Relaxed structures: Mg4Au3Bi

One point defect at a time was put into Mg4Au3Bi: Au vacancy (7-fold site); B interstitial; C interstitial. The perfect cell has 32 atoms. Its lattice was held, and the atoms relaxed.

Mg4Au3Bi (R-3m), relaxed in PBEsol:
{"group": "R-3m", "cell": {"a": 4.65, "c": 25.177}, "sites": [["Au", "3a", 0, 0, 0], ["Au", "6c", 0, 0, 0.2611], ["Bi", "3b", 0, 0, 0.5], ["Mg", "6c", 0, 0, 0.1102], ["Mg", "6c", 0, 0, 0.3704]]}

A neutral Au vacancy (7-fold site) in Mg4Au3Bi (R-3m), 32-atom cell, relaxed in r2SCAN:
{"group": "R3m", "cell": {"a": 9.298, "c": 25.834}, "sites": [["Au", "3a", 0, 0, 0.0016], ["Au", "3a", 0, 0, 0.2734], ["Au", "9b", 0.0032, 0.5016, 0.2644], ["Au", "9b", 0.0034, 0.5017, 0.7324], ["Au", "9b", 0.1668, 0.3337, 0.3341], ["Bi", "3a", 0, 0, 0.5047], ["Bi", "9b", 0.006, 0.503, 0.4958], ["Mg", "3a", 0, 0, 0.1101], ["Mg", "3a", 0, 0, 0.3764], ["Mg", "3a", 0, 0, 0.6335], ["Mg", "3a", 0, 0, 0.8905], ["Mg", "9b", 0.0041, 0.5021, 0.6265], ["Mg", "9b", 0.0063, 0.5031, 0.3707], ["Mg", "9b", 0.0086, 0.5043, 0.1098], ["Mg", "9b", 0.01, 0.505, 0.8899]]}

A neutral Au vacancy (7-fold site) in Mg4Au3Bi (R-3m), 32-atom cell, relaxed in PBEsol:
{"group": "R3m", "cell": {"a": 9.301, "c": 25.177}, "sites": [["Au", "3a", 0, 0, 0.7286], ["Au", "3a", 0, 0, 0.9943], ["Au", "9b", 0.1676, 0.3352, 0.3338], ["Au", "9b", 0.1692, 0.3383, 0.5949], ["Au", "9b", 0.1697, 0.3393, 0.0758], ["Bi", "3a", 0, 0, 0.4939], ["Bi", "9b", 0.1719, 0.3439, 0.8371], ["Mg", "3a", 0, 0, 0.1062], ["Mg", "3a", 0, 0, 0.3657], ["Mg", "3a", 0, 0, 0.6232], ["Mg", "3a", 0, 0, 0.8852], ["Mg", "9b", 0.169, 0.338, 0.9651], ["Mg", "9b", 0.1695, 0.3391, 0.7047], ["Mg", "9b", 0.1695, 0.3391, 0.2241], ["Mg", "9b", 0.1743, 0.3485, 0.445]]}

A neutral B interstitial in Mg4Au3Bi (R-3m), 32-atom cell, relaxed in r2SCAN:
33
Lattice="4.6492 8.0526 0 4.6492 -8.0526 0 0 -5.3684 -8.6112" pbc="T T T"
Au 4.661 -5.465 -8.563
Au 2.378 -1.328 -8.585
Au 6.944 -1.328 -8.585
Mg 4.661 -10.8 -7.571
Mg 2.337 -6.721 -7.576
Mg 6.986 -6.721 -7.576
Mg 4.661 -2.72 -7.527
Au 4.661 -8.118 -7.043
Au 4.661 0.018 -6.88
Au 2.394 -4.06 -6.679
Au 6.929 -4.06 -6.679
Mg 4.661 -5.537 -5.751
Mg 2.311 -1.352 -5.802
Mg 7.011 -1.352 -5.802
Mg 4.661 2.665 -5.788
Bi 0.012 -2.694 -4.352
Bi 4.661 -2.722 -4.332
Bi 2.452 1.253 -4.333
Bi 6.871 1.253 -4.333
Mg 4.661 -8.133 -2.879
Au 4.661 -5.244 -2.877
Mg 2.177 -4.056 -2.821
Mg 7.146 -4.056 -2.821
Mg 4.661 -0.043 -2.707
Au 2.392 -1.405 -1.697
Au 6.931 -1.405 -1.697
Au 4.661 2.637 -1.616
B 4.661 -6.361 -1.13
Mg 4.661 -2.93 -1.117
Mg 4.661 5.342 -0.986
Mg 2.373 1.327 -0.855
Mg 6.95 1.327 -0.855
Au 4.661 7.928 -0.001

A neutral B interstitial in Mg4Au3Bi (R-3m), 32-atom cell, relaxed in PBEsol:
33
Lattice="4.6504 8.0548 0 4.6504 -8.0548 0 0 -5.3699 -8.3925" pbc="T T T"
Au 4.663 -5.404 -8.281
Au 4.663 2.495 -8.343
Mg 4.663 -10.772 -7.398
Mg 2.365 -6.747 -7.441
Mg 6.96 -6.747 -7.441
Mg 4.663 -2.693 -7.403
Au 4.663 -8.121 -6.65
Au 4.663 0.057 -6.609
Au 2.414 -4.081 -6.43
Au 6.911 -4.081 -6.43
Mg 2.366 -1.373 -5.67
Mg 6.96 -1.373 -5.67
Mg 4.663 2.695 -5.599
Mg 4.663 -5.521 -5.519
Bi 4.663 -10.707 -4.268
Bi 4.663 -2.718 -4.198
Bi 2.459 1.231 -4.209
Bi 6.867 1.231 -4.209
Mg 4.663 -8.108 -2.844
Mg 2.194 -4.05 -2.829
Mg 7.131 -4.05 -2.829
Au 4.663 -5.199 -2.671
Mg 4.663 -0.067 -2.634
Au 2.361 -1.403 -1.805
Au 6.964 -1.403 -1.805
Au 4.663 2.62 -1.744
B 4.663 -6.474 -1.066
Mg 4.663 -2.804 -0.98
Mg 4.663 5.312 -0.954
Mg 2.377 1.317 -0.842
Mg 6.948 1.317 -0.842
Au 2.368 4.028 -0.028
Au 6.957 4.028 -0.028

A neutral C interstitial in Mg4Au3Bi (R-3m), 32-atom cell, relaxed in r2SCAN:
33
Lattice="4.6492 8.0526 0 4.6492 -8.0526 0 0 -5.3684 -8.6112" pbc="T T T"
Au 6.961 -1.353 -8.552
Au 0.249 -5.228 -8.443
Mg 7.051 -6.669 -7.771
Mg 4.642 -10.677 -7.591
Mg 2.376 -6.752 -7.591
Mg 4.692 -2.663 -7.484
Au 4.757 -7.994 -7.034
Au 2.346 -4.017 -6.897
Au 7.002 -3.99 -6.724
Au 4.698 0.001 -6.724
Mg 4.698 -5.378 -5.837
Mg 2.343 -1.3 -5.837
Mg 7.121 -1.26 -5.702
Mg 4.638 2.675 -5.695
Bi 6.902 -6.755 -4.343
Bi 2.374 -6.586 -4.34
Bi 0.135 -2.709 -4.34
Bi 4.688 -2.665 -4.285
Mg 7.104 -4.19 -2.864
Mg 4.576 0.19 -2.864
Mg 4.636 -8.064 -2.744
Mg 2.305 -4.041 -2.704
Au 6.782 -1.456 -2.711
Au 4.652 -5.324 -1.75
Au 2.367 -1.367 -1.75
Au 4.713 2.717 -1.552
Mg 4.747 -2.631 -1.089
C 7.976 -0.767 -1.066
Mg 2.357 1.357 -1.046
Mg 7.007 1.24 -0.923
Mg 4.58 5.443 -0.923
Au 4.588 0.045 -0.013
Au 2.336 3.946 -0.013

A neutral C interstitial in Mg4Au3Bi (R-3m), 32-atom cell, relaxed in PBEsol:
33
Lattice="4.6504 8.0548 0 4.6504 -8.0548 0 0 -5.3699 -8.3925" pbc="T T T"
Au 6.892 -1.394 -8.243
Au 0.202 -5.257 -8.062
Mg 4.668 -10.643 -7.503
Mg 2.42 -6.751 -7.503
Mg 6.991 -6.707 -7.538
Mg 4.642 -2.693 -7.391
Au 2.302 -4.044 -6.602
Au 4.72 -8.018 -6.545
Au 7.049 -3.938 -6.415
Au 4.767 0.014 -6.415
Mg 4.708 -5.284 -5.817
Mg 2.431 -1.34 -5.817
Mg 7.063 -1.295 -5.443
Mg 4.636 2.673 -5.374
Bi 6.819 -6.806 -4.278
Bi 2.495 -6.569 -4.25
Bi 0.212 -2.615 -4.25
Bi 4.653 -2.687 -4.089
Mg 7.153 -4.151 -2.999
Mg 4.634 0.21 -2.999
Mg 4.605 -8.084 -2.639
Mg 2.304 -4.043 -2.597
Au 6.659 -1.529 -2.317
Au 4.714 -5.329 -1.944
Au 2.395 -1.313 -1.944
Au 4.692 2.706 -1.705
C 8.039 -0.732 -0.966
Mg 2.323 1.338 -0.993
Mg 4.595 -2.72 -0.883
Mg 7.042 1.293 -0.868
Mg 4.644 5.448 -0.868
Au 6.995 -4.074 -0.204
Au 4.623 0.035 -0.204
